Computed properties of Lu2Ni2GeSi (P-6m2)

This crystal was derived from La2Ni2GeSi (P-6m2) by replacing La by Lu.

Method
We optimised the atoms and lattice with plane-wave PBEsol in our DFT code, keeping the symmetry. For comparison we relaxed it with the machine-learned potential PET-OMat-S.

Computing times, on virtual CPUs of a shared Intel Xeon server
Method | k-points | One run
PBEsol (our DFT code) | 12×12×5 | 71 s on 1 CPU
revTPSS (VASP) | 12×12×5 | not given
HSE06 (our DFT code) | 10×10×4 | 66 s on 6 CPUs
PET-OMat-S | n/a | under 1 s on 1 CPU
One run is the wall time to compute the 6-atom cell from scratch, at fixed geometry with those k-points, plus any analysis of its bands, orbitals and charges, which differs between methods.

The cell's proportions changed by 28% as it relaxed. A machine-learned potential finds that this structure, once disturbed, distorts and gains at least 61 meV per atom. PBEsol: This metal's phonons change too much with the k-mesh or smearing to give. The properties listed below are for a state with no moment on Ni. The plasma energy is the unscreened one, from the bands' slopes on the Fermi surface, which was sampled on a fine grid of its own, and not on the k-mesh. It is not the plasmon's energy, which is shifted by transitions between bands. Among metals that have been measured, Drude fits to optical data mostly come within 10% of such values for simple and noble metals. They are up to about 40% lower for transition metals and their compounds, and lower still for strongly correlated ones. The mean over directions is a root mean square, and can be far from the value in any one direction: here the values in the basal plane and along c differ by a factor of up to 1.6. The product ρλ of resistivity and mean free path follows from the Fermi surface alone, which was sampled on a fine grid of its own, and not on the k-mesh. It assumes one mean free path λ for all electrons, and gives neither ρ nor λ by itself. The smaller it is, the less resistivity a thin film's or wire's surfaces add. As a guide to real films it is rough: among metals that have been measured, fits to resistivity against thickness match it for some, and are larger for most, at times tenfold. The mean over directions is a harmonic one, and can be far from the value in any one direction: here the values in the basal plane and along c differ by a factor of up to 2.4.

Structure
The crystal is hexagonal (P-6m2). Its primitive cell in POSCAR format:
Lu2Ni2GeSi
1.0
4.0917 0 0
-2.0459 3.5435 0
0 0 6.7388
Si Ni Ge Lu
1 2 1 2
Direct
0.6667 0.3333 0
0.3333 0.6667 0
0.6667 0.3333 0.5
0.3333 0.6667 0.5
0 0 0.2478
0 0 0.7522

Stability
At 0 K, PBEsol finds no imaginary vibration at the zone centre, though PET-OMat-S finds it unstable, with imaginary vibration at the zone centre (down to 65i cm⁻¹).

Properties
Method | Formation energy (eV/atom) | Volume per atom (Å³) | Drude plasma energy (mean over directions), in eV | Resistivity times mean free path, ρλ (mean over directions), in 10⁻¹⁶ Ω m²
PBEsol | −0.803 | 16.28 | 5.02 | 10.8
PET-OMat-S | −0.770 | 16.90 | n/a | n/a

It has no band gap in PBEsol, and the states at the Fermi level are mainly Ni d and Lu d. It has none in HSE06 either.